Relaxed structures: GaAl3O6

A uniaxial stress strained GaAl3O6 along [100]. Positive strain is tensile. Indices refer to the conventional cell of the ordered crystal (Cm). The atoms and the rest of the lattice relaxed, so that the only stress is the imposed one.

GaAl3O6 (Cm), -1% uniaxial strain along [100], relaxed in PBE (VASP):
{"group": "Cm", "cell": {"a": 11.974, "b": 2.992, "c": 5.74, "beta": 103.72}, "sites": [["Al", "2a", 0.0879, 0, 0.7934], ["Al", "2a", 0.3433, 0, 0.6862], ["Al", "2a", 0.4069, 0.5, 0.2016], ["Ga", "2a", 0.157, 0.5, 0.316], ["O", "2a", 0.0058, 0.5, 0.7435], ["O", "2a", 0.1623, 0, 0.1001], ["O", "2a", 0.1755, 0, 0.5766], ["O", "2a", 0.3307, 0.5, 0.4395], ["O", "2a", 0.3418, 0.5, 0.89], ["O", "2a", 0.4888, 0, 0.2532]]}

GaAl3O6 (Cm), +1% uniaxial strain along [100], relaxed in PBE (VASP):
{"group": "Cm", "cell": {"a": 12.216, "b": 2.976, "c": 5.706, "beta": 103.68}, "sites": [["Al", "2a", 0.0914, 0, 0.796], ["Al", "2a", 0.1565, 0.5, 0.314], ["Al", "2a", 0.4134, 0.5, 0.2091], ["Ga", "2a", 0.3431, 0, 0.6838], ["O", "2a", 0.0099, 0.5, 0.7447], ["O", "2a", 0.1569, 0, 0.1085], ["O", "2a", 0.1701, 0, 0.5622], ["O", "2a", 0.3238, 0.5, 0.4217], ["O", "2a", 0.3396, 0.5, 0.9015], ["O", "2a", 0.4953, 0, 0.2585]]}

GaAl3O6 (Cm), +2% uniaxial strain along [100], relaxed in PBE (VASP):
{"group": "Cm", "cell": {"a": 12.337, "b": 2.968, "c": 5.69, "beta": 103.67}, "sites": [["Al", "2a", 0.0907, 0, 0.7949], ["Al", "2a", 0.1563, 0.5, 0.3143], ["Al", "2a", 0.414, 0.5, 0.2102], ["Ga", "2a", 0.3433, 0, 0.6836], ["O", "2a", 0.0095, 0.5, 0.7439], ["O", "2a", 0.1563, 0, 0.108], ["O", "2a", 0.1703, 0, 0.5628], ["O", "2a", 0.3237, 0.5, 0.421], ["O", "2a", 0.3403, 0.5, 0.9021], ["O", "2a", 0.4956, 0, 0.2592]]}

GaAl3O6 (Cm), +2% uniaxial strain along [100], other dimensions held, relaxed in PBE (VASP):
{"group": "Cm", "cell": {"a": 12.337, "b": 2.984, "c": 5.729, "beta": 103.96}, "sites": [["Al", "2a", 0.0911, 0, 0.7953], ["Al", "2a", 0.1559, 0.5, 0.3143], ["Al", "2a", 0.4136, 0.5, 0.2099], ["Ga", "2a", 0.3436, 0, 0.6835], ["O", "2a", 0.0102, 0.5, 0.7438], ["O", "2a", 0.1556, 0, 0.1088], ["O", "2a", 0.1703, 0, 0.5632], ["O", "2a", 0.3236, 0.5, 0.4208], ["O", "2a", 0.3411, 0.5, 0.9012], ["O", "2a", 0.495, 0, 0.2592]]}
